Relaxed structures: Fe3Ge

In Fe3Ge, every Ge atom was replaced by Si or Sn. Each began in the structure of Fe3Ge, and the atoms and the lattice relaxed within its symmetry.

Fe3Si (P63/mmc), spin-polarized, relaxed in PBEsol (GPAW):
{"group": "P6_3/mmc", "cell": {"a": 4.93, "c": 4.084}, "sites": [["Fe", "6h", 0.1668, 0.3336, 0.75], ["Si", "2c", "1/3", "2/3", 0.25]]}

Fe3Sn (P63/mmc), held on the lattice of Fe3Ge, spin-polarized, relaxed in PBEsol (GPAW):
{"group": "P6_3/mmc", "cell": {"a": 5.077, "c": 4.16}, "sites": [["Fe", "6h", 0.1575, 0.3151, 0.75], ["Sn", "2c", "1/3", "2/3", 0.25]]}
